Relaxed structures: FeNi4

A uniaxial stress strained FeNi4 along [100]. Positive strain is tensile. Indices refer to the conventional cell of the ordered crystal (C2/m). On the cubic axes of the simpler crystal in which Fe and Ni aren't told apart, [100] is of the type <332>. The atoms and the rest of the lattice relaxed, so that the only stress is the imposed one.

FeNi4 (C2/m), -0.8% uniaxial strain along [100], spin-polarized, relaxed in PBE (VASP):
{"group": "C2/m", "cell": {"a": 8.23, "b": 2.492, "c": 6.132, "beta": 118.97}, "sites": [["Fe", "2b", 0, 0.5, 0], ["Ni", "4i", 0.1007, 0, 0.4022], ["Ni", "4i", 0.1994, 0.5, 0.8006]]}

FeNi4 (C2/m), +0.8% uniaxial strain along [100], spin-polarized, relaxed in PBE (VASP):
{"group": "C2/m", "cell": {"a": 8.363, "b": 2.489, "c": 6.137, "beta": 119.74}, "sites": [["Fe", "2b", 0, 0.5, 0], ["Ni", "4i", 0.1005, 0, 0.4019], ["Ni", "4i", 0.1996, 0.5, 0.8007]]}

FeNi4 (C2/m), +1.6% uniaxial strain along [100], spin-polarized, relaxed in PBE (VASP):
{"group": "C2/m", "cell": {"a": 8.429, "b": 2.488, "c": 6.143, "beta": 120.16}, "sites": [["Fe", "2b", 0, 0.5, 0], ["Ni", "4i", 0.1004, 0, 0.4018], ["Ni", "4i", 0.1997, 0.5, 0.8007]]}

FeNi4 (C2/m), +1.6% uniaxial strain along [100], other dimensions held, spin-polarized, relaxed in PBE (VASP):
{"group": "C2/m", "cell": {"a": 8.429, "b": 2.491, "c": 6.157, "beta": 119.74}, "sites": [["Fe", "2b", 0, 0.5, 0], ["Ni", "4i", 0.1004, 0, 0.4019], ["Ni", "4i", 0.1996, 0.5, 0.8007]]}
